Relaxed structures: WMoC

Films of WMoC with (001) faces were cut to different thicknesses. Each has the bulk's composition, and bare surfaces. Indices refer to the conventional cell of the ordered crystal (P21/c). The in-plane lattice was held at the bulk's, and all atoms relaxed.

WMoC (P21/c), relaxed in PBE (VASP):
{"group": "P2_1/c", "cell": {"a": 5.226, "b": 4.749, "c": 6.086, "beta": 90.35}, "sites": [["C", "4e", 0.2495, 0.5013, 0.1226], ["Mo", "4e", 0.4171, 0.2491, 0.8755], ["W", "4e", 0.0786, 0.7419, 0.3784]]}

The (001) surface of WMoC (P21/c), 6.1 Å film, relaxed in PBE (VASP):
12
Lattice="5.2257 0 0 0 4.7491 0 0 0 17.5508" pbc="T T F"
C 3.918 4.746 6.439
Mo 2.311 1.257 6.743
W 0.279 3.492 6.752
W 4.778 1.291 7.913
Mo 3.007 3.451 7.896
C 1.292 0.01 8.013
C 3.872 2.384 9.537
W 0.386 3.666 9.638
Mo 2.157 1.077 9.655
W 4.885 1.118 10.799
Mo 2.853 3.631 10.807
C 1.246 2.372 11.112

The (001) surface of WMoC (P21/c), 9.1 Å film, relaxed in PBE (VASP):
18
Lattice="5.2257 0 0 0 4.7491 0 0 0 20.5912" pbc="T T F"
C 3.922 0.005 6.436
Mo 2.334 1.265 6.739
W 0.262 3.486 6.751
W 4.801 1.281 7.949
Mo 2.993 3.475 7.933
C 1.292 0.008 7.964
C 3.885 2.379 9.524
Mo 2.103 1.144 9.562
W 0.42 3.629 9.582
W 4.724 1.12 11.009
Mo 3.04 3.605 11.029
C 1.258 2.37 11.067
W 0.343 3.468 12.643
C 3.851 4.742 12.627
Mo 2.15 1.275 12.659
W 4.881 1.264 13.84
Mo 2.809 3.484 13.852
C 1.221 4.745 14.155

The (001) surface of WMoC (P21/c), 12.2 Å film, relaxed in PBE (VASP):
24
Lattice="5.2257 0 0 0 4.7491 0 0 0 23.6315" pbc="T T F"
C 3.923 0.005 6.426
Mo 2.34 1.26 6.728
W 0.259 3.488 6.742
W 4.802 1.274 7.949
Mo 3 3.479 7.933
C 1.295 0.006 7.956
C 3.886 2.374 9.522
Mo 2.12 1.148 9.552
W 0.402 3.624 9.569
W 4.753 1.154 11.042
C 1.256 2.376 11.033
Mo 3.012 3.558 11.067
C 3.867 0.002 12.599
Mo 2.11 1.183 12.564
W 0.37 3.529 12.59
W 4.72 1.25 14.062
Mo 3.003 3.522 14.079
C 1.236 4.748 14.11
Mo 2.122 1.105 15.699
C 3.828 2.38 15.675
W 0.321 3.648 15.682
W 4.863 1.113 16.889
Mo 2.783 3.634 16.904
C 1.199 2.38 17.205
